Relaxed structures: Cu8Sn

In Cu8Sn, every Cu atom was replaced by Li, Mn or Zn. Each began in the structure of Cu8Sn, and the atoms and the lattice relaxed within its symmetry.

Cu8Sn (I4/mmm), relaxed in r2SCAN (our DFT code):
{"group": "I4/mmm", "cell": {"a": 7.769, "c": 3.753}, "sites": [["Cu", "8h", 0.1743, 0.1743, 0.5], ["Cu", "8i", 0, 0.3412, 0], ["Sn", "2a", 0, 0, 0]]}

Cu8Sn (I4/mmm), relaxed in PBEsol (our DFT code):
{"group": "I4/mmm", "cell": {"a": 7.747, "c": 3.726}, "sites": [["Cu", "8h", 0.1742, 0.1742, 0.5], ["Cu", "8i", 0, 0.3409, 0], ["Sn", "2a", 0, 0, 0]]}

Cu8Sn (I4/mmm), relaxed in TM (VASP):
{"group": "I4/mmm", "cell": {"a": 7.729, "c": 3.721}, "sites": [["Cu", "8h", 0.1742, 0.1742, 0.5], ["Cu", "8i", 0, 0.3406, 0], ["Sn", "2a", 0, 0, 0]]}

Cu8Sn (I4/mmm), relaxed in MS1 (VASP):
{"group": "I4/mmm", "cell": {"a": 7.738, "c": 3.715}, "sites": [["Cu", "8h", 0.1739, 0.1739, 0.5], ["Cu", "8i", 0, 0.3414, 0], ["Sn", "2a", 0, 0, 0]]}

Cu8Sn (I4/mmm), relaxed in HSE06 (our DFT code):
{"group": "I4/mmm", "cell": {"a": 7.842, "c": 3.831}, "sites": [["Cu", "8h", 0.1732, 0.1732, 0.5], ["Cu", "8i", 0, 0.3407, 0], ["Sn", "2a", 0, 0, 0]]}

Cu8Sn (I4/mmm), relaxed in LDA (SIESTA):
{"group": "I4/mmm", "cell": {"a": 7.624, "c": 3.695}, "sites": [["Cu", "8h", 0.1751, 0.1751, 0.5], ["Cu", "8i", 0, 0.3418, 0], ["Sn", "2a", 0, 0, 0]]}

Li8Sn (I4/mmm), relaxed in r2SCAN (our DFT code):
{"group": "I4/mmm", "cell": {"a": 8.682, "c": 4.646}, "sites": [["Li", "8h", 0.1553, 0.1553, 0.5], ["Li", "8i", 0, 0.3247, 0], ["Sn", "2a", 0, 0, 0]]}

Li8Sn (I4/mmm), relaxed in HSE06 (our DFT code):
{"group": "I4/mmm", "cell": {"a": 8.638, "c": 4.633}, "sites": [["Li", "8h", 0.1554, 0.1554, 0.5], ["Li", "8i", 0, 0.3255, 0], ["Sn", "2a", 0, 0, 0]]}

Mn8Sn (I4/mmm), relaxed in HSE06 (our DFT code):
{"group": "I4/mmm", "cell": {"a": 7.56, "c": 3.56}, "sites": [["Mn", "8h", 0.187, 0.187, 0.5], ["Mn", "8i", 0, 0.349, 0], ["Sn", "2a", 0, 0, 0]]}

Zn8Sn (I4/mmm), unstable to distortion according to a learned potential, relaxed in PBEsol (our DFT code):
{"group": "I4/mmm", "cell": {"a": 8.429, "c": 3.962}, "sites": [["Sn", "2a", 0, 0, 0], ["Zn", "8h", 0.1781, 0.1781, 0.5], ["Zn", "8i", 0, 0.3433, 0]]}

Zn8Sn (I4/mmm), unstable to distortion according to a learned potential, relaxed in MS1 (VASP):
{"group": "I4/mmm", "cell": {"a": 8.477, "c": 3.982}, "sites": [["Sn", "2a", 0, 0, 0], ["Zn", "8h", 0.1776, 0.1776, 0.5], ["Zn", "8i", 0, 0.3428, 0]]}

Zn8Sn (I4/mmm), unstable to distortion according to a learned potential, relaxed in HSE06 (our DFT code):
{"group": "I4/mmm", "cell": {"a": 8.604, "c": 4.052}, "sites": [["Sn", "2a", 0, 0, 0], ["Zn", "8h", 0.1768, 0.1768, 0.5], ["Zn", "8i", 0, 0.3423, 0]]}

Zn8Sn (I4/mmm), unstable to distortion according to a learned potential, relaxed in LDA (SIESTA):
{"group": "I4/mmm", "cell": {"a": 8.181, "c": 3.84}, "sites": [["Sn", "2a", 0, 0, 0], ["Zn", "8h", 0.1783, 0.1783, 0.5], ["Zn", "8i", 0, 0.3425, 0]]}

Zn8Sn (I4/mmm), held on the lattice of Cu8Sn, relaxed in r2SCAN (our DFT code):
{"group": "I4/mmm", "cell": {"a": 7.769, "c": 3.753}, "sites": [["Sn", "2a", 0, 0, 0], ["Zn", "8h", 0.1753, 0.1753, 0.5], ["Zn", "8i", 0, 0.3418, 0]]}

Zn8Sn (I4/mmm), held on the lattice of Cu8Sn, relaxed in PBEsol (our DFT code):
{"group": "I4/mmm", "cell": {"a": 7.747, "c": 3.726}, "sites": [["Sn", "2a", 0, 0, 0], ["Zn", "8h", 0.1754, 0.1754, 0.5], ["Zn", "8i", 0, 0.3417, 0]]}

Zn8Sn (I4/mmm), held on the lattice of Cu8Sn, relaxed in HSE06 (our DFT code):
{"group": "I4/mmm", "cell": {"a": 7.842, "c": 3.832}, "sites": [["Sn", "2a", 0, 0, 0], ["Zn", "8h", 0.1747, 0.1747, 0.5], ["Zn", "8i", 0, 0.3416, 0]]}
